Relaxed structures: MgCdSn2Sb4

In MgCdSn2Sb4, every Mg atom was replaced by Cu, Zn, Hg or Pb. Each began in the structure of MgCdSn2Sb4, and the atoms and the lattice relaxed within its symmetry.

MgCdSn2Sb4 (I-4), relaxed in LDA (VASP):
{"group": "I-4", "cell": {"a": 6.469, "c": 12.786}, "sites": [["Cd", "2d", 0, 0.5, 0.75], ["Mg", "2a", 0, 0, 0], ["Sb", "8g", 0.2463, 0.7494, 0.8748], ["Sn", "2b", 0, 0, 0.5], ["Sn", "2c", 0, 0.5, 0.25]]}

MgCdSn2Sb4 (I-4), relaxed in SCAN+rVV10 (VASP):
{"group": "I-4", "cell": {"a": 6.509, "c": 12.908}, "sites": [["Cd", "2d", 0, 0.5, 0.75], ["Mg", "2a", 0, 0, 0], ["Sb", "8g", 0.2464, 0.7493, 0.8748], ["Sn", "2b", 0, 0, 0.5], ["Sn", "2c", 0, 0.5, 0.25]]}

MgCdSn2Sb4 (I-4), relaxed in B3PW91 (VASP):
{"group": "I-4", "cell": {"a": 6.575, "c": 12.958}, "sites": [["Cd", "2d", 0, 0.5, 0.75], ["Mg", "2a", 0, 0, 0], ["Sb", "8g", 0.249, 0.2498, 0.1245], ["Sn", "2b", 0, 0, 0.5], ["Sn", "2c", 0, 0.5, 0.25]]}

CuCdSn2Sb4 (I-4), relaxed in PBEsol (our DFT code):
{"group": "I-4", "cell": {"a": 6.29, "c": 12.728}, "sites": [["Cd", "2d", 0, 0.5, 0.75], ["Cu", "2a", 0, 0, 0], ["Sb", "8g", 0.2237, 0.7692, 0.8832], ["Sn", "2b", 0, 0, 0.5], ["Sn", "2c", 0, 0.5, 0.25]]}

CuCdSn2Sb4 (I-4), relaxed in HSE06 (our DFT code):
{"group": "I-4", "cell": {"a": 6.348, "c": 12.767}, "sites": [["Cd", "2d", 0, 0.5, 0.75], ["Cu", "2a", 0, 0, 0], ["Sb", "8g", 0.2295, 0.7681, 0.8829], ["Sn", "2b", 0, 0, 0.5], ["Sn", "2c", 0, 0.5, 0.25]]}

CuCdSn2Sb4 (I-4), relaxed in rev-vdW-DF2 (CP2K):
{"group": "I-4", "cell": {"a": 6.437, "c": 12.985}, "sites": [["Cd", "2d", 0, 0.5, 0.75], ["Cu", "2a", 0, 0, 0], ["Sb", "8g", 0.2245, 0.7692, 0.8831], ["Sn", "2b", 0, 0, 0.5], ["Sn", "2c", 0, 0.5, 0.25]]}

ZnCdSn2Sb4 (I-4), relaxed in r2SCAN (our DFT code):
{"group": "I-4", "cell": {"a": 6.431, "c": 12.855}, "sites": [["Cd", "2d", 0, 0.5, 0.75], ["Sb", "8g", 0.2362, 0.761, 0.8794], ["Sn", "2b", 0, 0, 0.5], ["Sn", "2c", 0, 0.5, 0.25], ["Zn", "2a", 0, 0, 0]]}

ZnCdSn2Sb4 (I-4), relaxed in B3PW91 (VASP):
{"group": "I-4", "cell": {"a": 6.466, "c": 12.834}, "sites": [["Cd", "2d", 0, 0.5, 0.75], ["Sb", "8g", 0.2384, 0.7601, 0.879], ["Sn", "2b", 0, 0, 0.5], ["Sn", "2c", 0, 0.5, 0.25], ["Zn", "2a", 0, 0, 0]]}

ZnCdSn2Sb4 (I-4), relaxed in rev-vdW-DF2 (CP2K):
{"group": "I-4", "cell": {"a": 6.519, "c": 13.063}, "sites": [["Cd", "2d", 0, 0.5, 0.75], ["Sb", "8g", 0.234, 0.761, 0.8792], ["Sn", "2b", 0, 0, 0.5], ["Sn", "2c", 0, 0.5, 0.25], ["Zn", "2a", 0, 0, 0]]}

HgCdSn2Sb4 (I-4), relaxed in PBEsol (our DFT code):
{"group": "I-4", "cell": {"a": 6.513, "c": 12.922}, "sites": [["Cd", "2d", 0, 0.5, 0.75], ["Hg", "2a", 0, 0, 0], ["Sb", "8g", 0.2449, 0.7504, 0.8751], ["Sn", "2b", 0, 0, 0.5], ["Sn", "2c", 0, 0.5, 0.25]]}

HgCdSn2Sb4 (I-4), relaxed in HSE06 (our DFT code):
{"group": "I-4", "cell": {"a": 6.556, "c": 12.964}, "sites": [["Cd", "2d", 0, 0.5, 0.75], ["Hg", "2a", 0, 0, 0], ["Sb", "8g", 0.2488, 0.7508, 0.8753], ["Sn", "2b", 0, 0, 0.5], ["Sn", "2c", 0, 0.5, 0.25]]}

HgCdSn2Sb4 (I-4), relaxed in rev-vdW-DF2 (CP2K):
{"group": "I-4", "cell": {"a": 6.663, "c": 13.199}, "sites": [["Cd", "2d", 0, 0.5, 0.75], ["Hg", "2a", 0, 0, 0], ["Sb", "8g", 0.2459, 0.7498, 0.8749], ["Sn", "2b", 0, 0, 0.5], ["Sn", "2c", 0, 0.5, 0.25]]}

PbCdSn2Sb4 (I-4), relaxed in PBEsol (our DFT code):
{"group": "I-4", "cell": {"a": 6.741, "c": 13.086}, "sites": [["Cd", "2d", 0, 0.5, 0.75], ["Pb", "2a", 0, 0, 0], ["Sb", "8g", 0.2354, 0.239, 0.6312], ["Sn", "2b", 0, 0, 0.5], ["Sn", "2c", 0, 0.5, 0.25]]}

PbCdSn2Sb4 (I-4), relaxed in LDA (VASP):
{"group": "I-4", "cell": {"a": 6.677, "c": 12.993}, "sites": [["Cd", "2d", 0, 0.5, 0.75], ["Pb", "2a", 0, 0, 0], ["Sb", "8g", 0.235, 0.2403, 0.6314], ["Sn", "2b", 0, 0, 0.5], ["Sn", "2c", 0, 0.5, 0.25]]}

PbCdSn2Sb4 (I-4), relaxed in SCAN+rVV10 (VASP):
{"group": "I-4", "cell": {"a": 6.712, "c": 13.109}, "sites": [["Cd", "2d", 0, 0.5, 0.75], ["Pb", "2a", 0, 0, 0], ["Sb", "8g", 0.2367, 0.2424, 0.6306], ["Sn", "2b", 0, 0, 0.5], ["Sn", "2c", 0, 0.5, 0.25]]}

PbCdSn2Sb4 (I-4), relaxed in r2SCAN+SOC (our DFT code):
{"group": "I-4", "cell": {"a": 6.811, "c": 13.096}, "sites": [["Cd", "2d", 0, 0.5, 0.75], ["Pb", "2a", 0, 0, 0], ["Sb", "8g", 0.2357, 0.2358, 0.6309], ["Sn", "2b", 0, 0, 0.5], ["Sn", "2c", 0, 0.5, 0.25]]}

PbCdSn2Sb4 (I-4), relaxed in HSE06 (our DFT code):
{"group": "I-4", "cell": {"a": 6.82, "c": 13.036}, "sites": [["Cd", "2d", 0, 0.5, 0.75], ["Pb", "2a", 0, 0, 0], ["Sb", "8g", 0.2326, 0.7639, 0.3689], ["Sn", "2b", 0, 0, 0.5], ["Sn", "2c", 0, 0.5, 0.25]]}

PbCdSn2Sb4 (I-4), relaxed in rev-vdW-DF2 (CP2K):
{"group": "I-4", "cell": {"a": 6.892, "c": 13.386}, "sites": [["Cd", "2d", 0, 0.5, 0.75], ["Pb", "2a", 0, 0, 0], ["Sb", "8g", 0.2355, 0.2397, 0.6309], ["Sn", "2b", 0, 0, 0.5], ["Sn", "2c", 0, 0.5, 0.25]]}
